Tm2Mn9Co3As7 (Pm)

The starting structure is that of Dy2Mn12P7 (P-6), with Dy replaced by Tm, the Mn on one of its sites replaced by Co, and P replaced by As.

VASP relaxed the atoms and the lattice in PBE, with PBE PAW potentials (Mn_pv, Co, As, Tm_3), a 520 eV cutoff, Gaussian smearing of 0.1 eV and 3×3×7 k-points along the computed cell's own vectors. The spins are collinear and spin–orbit coupling is left out, so no moment has an orbital part. An atom's moment is the part within a sphere round it, so the atoms' moments needn't add up to the cell's. In a test, such moments on V to Ni lay typically 0.2 to 0.4 μB from measured ordered moments. In a test, a search of spin orders like the one below ended with antiparallel spins for three in four known antiferromagnets, and with parallel ones for seven in eight ferromagnets.

Computing times, on virtual CPUs of a shared Intel Xeon server
Method | k-points | Work | Runs | Total CPU time
PBE (VASP) | 3×3×7 | 1 cell of 21 atoms, relaxed | 8 | 41 h
A total includes any relaxation, mostly from another method's geometry, and further runs for band edges, spin states, other properties or references, whose cells and meshes can differ.

The 4f electrons of Tm are frozen in the core, as in Tm³⁺, so no computed moment includes theirs. By Hund's rules the free ion has 7 μB, from spin and orbit together, and a crystal's field can lower that. The PBE formation energy is against the pure elements, each relaxed by the same method, and has no fitted corrections. In a test on known compounds, such values lay typically 0.05 eV per atom from measured enthalpies, and over 0.18 in one case of ten. It doesn't show whether the crystal is stable against other compounds.

The crystal is monoclinic, Pm (No. 6), with a = 9.620 Å, b = 3.753 Å, c = 9.634 Å, β = 119.6°. These and the sites are of the conventional cell, and the computed one has 21 atoms.

Element | Site | Position | Spin moment in PBE, without the 4f electrons of Tm (μB)
Mn | 1a | 0.5772, 0, 0.6249 | 2.44
Mn | 1a | 0.3743, 0, 0.9532 | 2.43
Mn | 1a | 0.0468, 0, 0.4255 | −2.61
Mn | 1a | 0.8383, 0, 0.1191 | −2.24
Mn | 1a | 0.8794, 0, 0.7164 | 2.18
Mn | 1a | 0.2825, 0, 0.1660 | 2.15
Mn | 1b | 0.7687, 1/2, 0.8692 | 3.11
Mn | 1b | 0.1294, 1/2, 0.9012 | 3.03
Mn | 1b | 0.1009, 1/2, 0.2246 | 3.18
Co | 1b | 0.6127, 1/2, 0.0499 | −0.09
Co | 1b | 0.9470, 1/2, 0.5589 | −0.17
Co | 1b | 0.4383, 1/2, 0.3886 | 0.20
As | 1a | 0.5832, 0, 0.8804 | −0.04
As | 1a | 0.1217, 0, 0.7051 | −0.03
As | 1a | 0.2971, 0, 0.4202 | −0.03
As | 1b | 0.8689, 1/2, 0.2863 | 0.03
As | 1b | 0.7108, 1/2, 0.5787 | −0.06
As | 1b | 0.4196, 1/2, 0.1324 | −0.06
As | 1a | 0.9999, 0, 0.9988 | −0.07
Tm | 1a | 0.6670, 0, 0.3315 | −0.06
Tm | 1b | 0.3363, 1/2, 0.6691 | −0.07

Net spin moment of the 21-atom cell, without the 4f electrons of Tm: PBE gives 13.35 μB
Formation energy: PBE gives −0.399 eV/atom
Volume: PBE gives 14.40 Å³ per atom

In PBE the state given has antiparallel spins that don't cancel, and no gap or one of under 0.1 eV. Its spins started with sizes of 4 μB on Mn. The crystal was first relaxed from a start with parallel spins, and two other patterns of signs were then tried at that geometry. The lower lay 26 meV per atom of Mn below the first state, so it was relaxed in its turn and is the one given. The first had parallel spins, with a net moment of 23.12 μB for this cell. An order that wasn't tried may lie lower. The relaxation kept the symmetry of the atoms and their starting spins. Any distortions of under 0.02 Å were then averaged out. The crystal started in the space group P-6 and ended in Pm. That change may belong to this one state at 0 K, and need not be seen in a sample.